Relaxed structures: Pd3Se2

In Pd3Se2, one Se atom in 14 was replaced by P, S or Br. All runs used one cell of 35 atoms, in which the atoms and the lattice relaxed.

Pd3Se2 (R3), relaxed in r2SCAN:
{"group": "R3", "cell": {"a": 6.462, "c": 7.834}, "sites": [["Pd", "9b", 0.0831, 0.4164, 0.6666], ["Se", "3a", 0, 0, 0.2535], ["Se", "3a", 0, 0, 0.7466]]}

Pd3Se2 (R3), relaxed in PBEsol:
{"group": "R3", "cell": {"a": 6.395, "c": 7.759}, "sites": [["Pd", "9b", 0.0001, 0.2504, 0], ["Se", "3a", 0, 0, 0.2554], ["Se", "3a", 0, 0, 0.7445]]}

Pd3Se2 (R3), relaxed in HSE06:
{"group": "R3", "cell": {"a": 6.445, "c": 7.834}, "sites": [["Pd", "9b", 0.0002, 0.2512, 0.0001], ["Se", "3a", 0, 0, 0.2478], ["Se", "3a", 0, 0, 0.7521]]}

Pd3Se2 (R3), relaxed in HSE03:
{"group": "R3", "cell": {"a": 6.45, "c": 7.844}, "sites": [["Pd", "9b", 0.0001, 0.2513, 0], ["Se", "3a", 0, 0, 0.2482], ["Se", "3a", 0, 0, 0.7517]]}

P substituting for Se in Pd3Se2 (R3), 1 in 14, relaxed in r2SCAN:
{"group": "R3", "cell": {"a": 17.022, "c": 7.842}, "sites": [["P", "3a", 0, 0, 0.2386], ["Pd", "9b", 0.0199, 0.1423, 0.3342], ["Pd", "9b", 0.0353, 0.1051, 0.0044], ["Pd", "9b", 0.0372, 0.3593, 0.9991], ["Pd", "9b", 0.0829, 0.9165, 0.6674], ["Pd", "9b", 0.1193, 0.774, 0.6664], ["Pd", "9b", 0.1307, 0.7268, 0.3332], ["Pd", "9b", 0.1783, 0.7849, 0], ["Se", "3a", 0, 0, 0.7448], ["Se", "9b", 0.0476, 0.8096, 0.9207], ["Se", "9b", 0.0477, 0.8103, 0.4128], ["Se", "9b", 0.1432, 0.4299, 0.7475], ["Se", "9b", 0.1433, 0.4295, 0.2532]]}

P substituting for Se in Pd3Se2 (R3), 1 in 14, relaxed in PBEsol:
{"group": "R3", "cell": {"a": 16.849, "c": 7.762}, "sites": [["P", "3a", 0, 0, 0.2409], ["Pd", "9b", 0.0201, 0.1435, 0.3343], ["Pd", "9b", 0.0356, 0.1056, 0.0036], ["Pd", "9b", 0.0371, 0.3592, 0.9998], ["Pd", "9b", 0.0828, 0.9165, 0.6676], ["Pd", "9b", 0.1193, 0.7741, 0.6664], ["Pd", "9b", 0.1305, 0.7268, 0.333], ["Pd", "9b", 0.1782, 0.785, 0.9998], ["Se", "3a", 0, 0, 0.7431], ["Se", "9b", 0.0475, 0.8096, 0.9229], ["Se", "9b", 0.0477, 0.8106, 0.4107], ["Se", "9b", 0.1429, 0.4297, 0.7454], ["Se", "9b", 0.1434, 0.4295, 0.2552]]}

P substituting for Se in Pd3Se2 (R3), 1 in 14, relaxed in HSE06:
{"group": "R3", "cell": {"a": 16.972, "c": 7.847}, "sites": [["P", "3a", 0, 0, 0.2339], ["Pd", "9b", 0.02, 0.1425, 0.3339], ["Pd", "9b", 0.0354, 0.1055, 0.0043], ["Pd", "9b", 0.0369, 0.359, 0.9985], ["Pd", "9b", 0.0829, 0.1658, 0.6673], ["Pd", "9b", 0.1195, 0.774, 0.6667], ["Pd", "9b", 0.1311, 0.7274, 0.3336], ["Pd", "9b", 0.1777, 0.7848, 0.0004], ["Se", "3a", 0, 0, 0.7496], ["Se", "9b", 0.0475, 0.8094, 0.9149], ["Se", "9b", 0.0476, 0.8102, 0.4188], ["Se", "9b", 0.1433, 0.4294, 0.2474], ["Se", "9b", 0.1437, 0.4303, 0.753]]}

S substituting for Se in Pd3Se2 (R3), 1 in 14, relaxed in r2SCAN:
{"group": "R3", "cell": {"a": 17.049, "c": 7.83}, "sites": [["Pd", "9b", 0.0218, 0.1488, 0.3346], ["Pd", "9b", 0.0365, 0.3586, 0.9995], ["Pd", "9b", 0.0368, 0.1066, 0.0033], ["Pd", "9b", 0.0828, 0.9168, 0.6689], ["Pd", "9b", 0.1195, 0.7744, 0.6662], ["Pd", "9b", 0.1309, 0.7267, 0.333], ["Pd", "9b", 0.1783, 0.785, 0.9991], ["S", "3a", 0, 0, 0.2416], ["Se", "3a", 0, 0, 0.7457], ["Se", "9b", 0.0473, 0.8091, 0.921], ["Se", "9b", 0.0479, 0.8108, 0.4132], ["Se", "9b", 0.1426, 0.4291, 0.7465], ["Se", "9b", 0.1435, 0.4293, 0.2523]]}

S substituting for Se in Pd3Se2 (R3), 1 in 14, relaxed in PBEsol:
{"group": "R3", "cell": {"a": 16.869, "c": 7.755}, "sites": [["Pd", "9b", 0.0111, 0.3078, 0.667], ["Pd", "9b", 0.0118, 0.5589, 0.6672], ["Pd", "9b", 0.06, 0.5484, 0.3342], ["Pd", "9b", 0.06, 0.7974, 0.3337], ["Pd", "9b", 0.1066, 0.0367, 0.9968], ["Pd", "9b", 0.1483, 0.0216, 0.6654], ["Pd", "9b", 0.1661, 0.0832, 0.3311], ["S", "3a", 0, 0, 0.7569], ["Se", "3a", 0, 0, 0.2562], ["Se", "9b", 0.0467, 0.2376, 0.9221], ["Se", "9b", 0.0475, 0.2373, 0.4123], ["Se", "9b", 0.1424, 0.7139, 0.7437], ["Se", "9b", 0.1442, 0.7146, 0.2555]]}

S substituting for Se in Pd3Se2 (R3), 1 in 14, relaxed in HSE06:
{"group": "R3", "cell": {"a": 17.004, "c": 7.83}, "sites": [["Pd", "9b", 0.0111, 0.3084, 0.6673], ["Pd", "9b", 0.0121, 0.5591, 0.667], ["Pd", "9b", 0.0598, 0.5485, 0.3341], ["Pd", "9b", 0.0604, 0.7977, 0.3336], ["Pd", "9b", 0.107, 0.0372, 0.9968], ["Pd", "9b", 0.1492, 0.0222, 0.6656], ["Pd", "9b", 0.1658, 0.0828, 0.331], ["S", "3a", 0, 0, 0.7647], ["Se", "3a", 0, 0, 0.2488], ["Se", "9b", 0.0468, 0.2374, 0.9146], ["Se", "9b", 0.0475, 0.2374, 0.42], ["Se", "9b", 0.1423, 0.7139, 0.7511], ["Se", "9b", 0.1441, 0.7145, 0.2478]]}

Br substituting for Se in Pd3Se2 (R3), 1 in 14, relaxed in r2SCAN:
{"group": "R3", "cell": {"a": 17.144, "c": 7.849}, "sites": [["Br", "3a", 0, 0, 0.7348], ["Pd", "9b", 0.0121, 0.3113, 0.6648], ["Pd", "9b", 0.0124, 0.5602, 0.666], ["Pd", "9b", 0.0593, 0.7979, 0.3331], ["Pd", "9b", 0.0604, 0.5475, 0.3334], ["Pd", "9b", 0.1095, 0.0359, 0.0057], ["Pd", "9b", 0.1624, 0.0273, 0.6672], ["Pd", "9b", 0.1675, 0.0836, 0.3342], ["Se", "3a", 0, 0, 0.2538], ["Se", "9b", 0.048, 0.2385, 0.4128], ["Se", "9b", 0.0482, 0.2385, 0.9198], ["Se", "9b", 0.1422, 0.7144, 0.2533], ["Se", "9b", 0.1422, 0.7144, 0.7468]]}

Br substituting for Se in Pd3Se2 (R3), 1 in 14, relaxed in PBEsol:
{"group": "R3", "cell": {"a": 16.958, "c": 7.768}, "sites": [["Br", "3a", 0, 0, 0.7348], ["Pd", "9b", 0.0121, 0.3109, 0.6659], ["Pd", "9b", 0.0124, 0.5601, 0.6661], ["Pd", "9b", 0.0593, 0.798, 0.3331], ["Pd", "9b", 0.0605, 0.5478, 0.3334], ["Pd", "9b", 0.109, 0.0359, 0.004], ["Pd", "9b", 0.161, 0.0269, 0.6672], ["Pd", "9b", 0.1672, 0.0833, 0.3338], ["Se", "3a", 0, 0, 0.2556], ["Se", "9b", 0.048, 0.2386, 0.4111], ["Se", "9b", 0.0481, 0.2384, 0.9219], ["Se", "9b", 0.1422, 0.7145, 0.2552], ["Se", "9b", 0.1423, 0.7145, 0.7448]]}

Br substituting for Se in Pd3Se2 (R3), 1 in 14, relaxed in HSE06:
{"group": "R3", "cell": {"a": 17.103, "c": 7.851}, "sites": [["Br", "3a", 0, 0, 0.7443], ["Pd", "9b", 0.012, 0.3116, 0.6647], ["Pd", "9b", 0.0129, 0.5604, 0.6661], ["Pd", "9b", 0.0597, 0.7979, 0.3333], ["Pd", "9b", 0.0607, 0.548, 0.3336], ["Pd", "9b", 0.1101, 0.0363, 0.0053], ["Pd", "9b", 0.1621, 0.0277, 0.6666], ["Pd", "9b", 0.1673, 0.0834, 0.3337], ["Se", "3a", 0, 0, 0.2483], ["Se", "9b", 0.048, 0.2386, 0.4188], ["Se", "9b", 0.0481, 0.2389, 0.9137], ["Se", "9b", 0.1422, 0.7145, 0.2473], ["Se", "9b", 0.1423, 0.7146, 0.7527]]}

Br substituting for Se in Pd3Se2 (R3), 1 in 14, relaxed in HSE03:
{"group": "R3", "cell": {"a": 17.115, "c": 7.861}, "sites": [["Br", "3a", 0, 0, 0.7433], ["Pd", "9b", 0.012, 0.3116, 0.6647], ["Pd", "9b", 0.0129, 0.5604, 0.6661], ["Pd", "9b", 0.0597, 0.798, 0.3333], ["Pd", "9b", 0.0606, 0.548, 0.3336], ["Pd", "9b", 0.1101, 0.0363, 0.0054], ["Pd", "9b", 0.162, 0.0276, 0.6666], ["Pd", "9b", 0.1673, 0.0833, 0.3338], ["Se", "3a", 0, 0, 0.2486], ["Se", "9b", 0.048, 0.2386, 0.4183], ["Se", "9b", 0.0481, 0.2388, 0.9142], ["Se", "9b", 0.1422, 0.7146, 0.2478], ["Se", "9b", 0.1423, 0.7146, 0.7523]]}
